Relaxed structures: FePd7

In FePd7, every Pd atom was replaced by Cu or Rh. Each began in the structure of FePd7, and the atoms and the lattice relaxed within its symmetry.

FePd7 (I4/mmm), spin-polarized, relaxed in PBEsol:
{"group": "I4/mmm", "cell": {"a": 3.854, "c": 15.385}, "sites": [["Fe", "2a", 0, 0, 0], ["Pd", "2b", 0, 0, 0.5], ["Pd", "4e", 0, 0, 0.251], ["Pd", "8g", 0, 0.5, 0.1209]]}

FePd7 (I4/mmm), spin-polarized, relaxed in HSEsol:
{"group": "I4/mmm", "cell": {"a": 3.862, "c": 15.266}, "sites": [["Fe", "2a", 0, 0, 0], ["Pd", "2b", 0, 0, 0.5], ["Pd", "4e", 0, 0, 0.2515], ["Pd", "8g", 0, 0.5, 0.1205]]}

FePd7 (I4/mmm), spin-polarized, relaxed in HSE06:
{"group": "I4/mmm", "cell": {"a": 3.906, "c": 15.425}, "sites": [["Fe", "2a", 0, 0, 0], ["Pd", "2b", 0, 0, 0.5], ["Pd", "4e", 0, 0, 0.2515], ["Pd", "8g", 0, 0.5, 0.1202]]}

FeCu7 (I4/mmm), spin-polarized, relaxed in HSEsol:
{"group": "I4/mmm", "cell": {"a": 3.591, "c": 14.558}, "sites": [["Cu", "2b", 0, 0, 0.5], ["Cu", "4e", 0, 0, 0.2506], ["Cu", "8g", 0, 0.5, 0.1272], ["Fe", "2a", 0, 0, 0]]}

FeCu7 (I4/mmm), spin-polarized, relaxed in HSE06:
{"group": "I4/mmm", "cell": {"a": 3.646, "c": 14.755}, "sites": [["Cu", "2b", 0, 0, 0.5], ["Cu", "4e", 0, 0, 0.2505], ["Cu", "8g", 0, 0.5, 0.1274], ["Fe", "2a", 0, 0, 0]]}

FeRh7 (I4/mmm), spin-polarized, relaxed in PBEsol:
{"group": "I4/mmm", "cell": {"a": 3.765, "c": 15.009}, "sites": [["Fe", "2a", 0, 0, 0], ["Rh", "2b", 0, 0, 0.5], ["Rh", "4e", 0, 0, 0.2504], ["Rh", "8g", 0, 0.5, 0.1236]]}

FeRh7 (I4/mmm), spin-polarized, relaxed in HSEsol (doubtful):
{"group": "I4/mmm", "cell": {"a": 3.744, "c": 15.037}, "sites": [["Fe", "2a", 0, 0, 0], ["Rh", "2b", 0, 0, 0.5], ["Rh", "4e", 0, 0, 0.2516], ["Rh", "8g", 0, 0.5, 0.1252]]}

FeCu7 (I4/mmm), held on the lattice of FePd7, spin-polarized, relaxed in PBEsol:
{"group": "I4/mmm", "cell": {"a": 3.854, "c": 15.385}, "sites": [["Cu", "2b", 0, 0, 0.5], ["Cu", "4e", 0, 0, 0.2498], ["Cu", "8g", 0, 0.5, 0.1242], ["Fe", "2a", 0, 0, 0]]}

FeCu7 (I4/mmm), held on the lattice of FePd7, spin-polarized, relaxed in HSEsol:
{"group": "I4/mmm", "cell": {"a": 3.862, "c": 15.265}, "sites": [["Cu", "2b", 0, 0, 0.5], ["Cu", "4e", 0, 0, 0.2501], ["Cu", "8g", 0, 0.5, 0.1286], ["Fe", "2a", 0, 0, 0]]}

FeCu7 (I4/mmm), held on the lattice of FePd7, spin-polarized, relaxed in HSE06:
{"group": "I4/mmm", "cell": {"a": 3.906, "c": 15.425}, "sites": [["Cu", "2b", 0, 0, 0.5], ["Cu", "4e", 0, 0, 0.2499], ["Cu", "8g", 0, 0.5, 0.1286], ["Fe", "2a", 0, 0, 0]]}
